CaCdNb4O12 (C2/m)

This crystal was derived from CaNb2O6 (P-31m) by replacing 50% of the Ca by Cd in an ordered pattern.

r2SCAN: meta-GGA DFT (VASP), gave the structure
HSE06: hybrid DFT (VASP), at the r2SCAN geometry
PBEsol: plane-wave DFT (VASP), relaxed for itself

Computing times, on virtual CPUs of a shared AMD EPYC server
Method | k-points | One run
r2SCAN (VASP) | 5×5×5 | 3.4 min on 12 CPUs
PBEsol (VASP) | 5×5×5 | 2.7 min on 8 CPUs
mBEEF (VASP) | 5×5×5 | 5.1 min on 8 CPUs
HSE06 (VASP) | 3×3×3 | 31 min on 16 CPUs
One run is the wall time to compute the 18-atom cell from scratch, at fixed geometry with those k-points, plus any analysis of its bands, orbitals and charges, which differs between methods.

A machine-learned potential finds that this structure, once disturbed, distorts and gains at least 11 meV per atom.

The crystal is monoclinic (C2/m). Its primitive cell in extended XYZ format, in Å:
18
Lattice="5.2752 0 -0.0036 -2.641 4.5736 4.8578 -2.641 -4.5736 4.8578" pbc="T T T"
O 1.911 0 1.34
O -3.317 0 6.237
O 3.311 0 3.475
O -1.918 0 8.372
O 1.67 -2.899 6.216
O -0.984 1.692 6.212
O -1.677 2.899 3.496
O 0.977 -1.692 3.5
O -0.984 -1.692 6.212
O 1.67 2.899 6.216
O 0.977 1.692 3.5
O -1.677 -2.899 3.496
Cd 0 0 0
Ca -0.003 0 4.856
Nb -2.64 -1.525 7.311
Nb 2.633 -1.525 2.401
Nb 2.633 1.525 2.401
Nb -2.64 1.525 7.311

Band gap (eV): r2SCAN gives 3.72, HSE06 gives 4.77, PBEsol gives 3.23
Formation energy (eV/atom): r2SCAN gives −2.868, PBEsol gives −2.681
Volume per atom (Å³): r2SCAN gives 13.02, PBEsol gives 12.85
Harmonic-mean electron mass (m_e): r2SCAN gives 1.404, PBEsol gives 1.466

In r2SCAN the gap is indirect; the valence edge is mainly O p.

At 0 K, the machine-learned potential MACE-MPA-0 finds it unstable, with imaginary vibration at the zone centre (down to 98i cm⁻¹).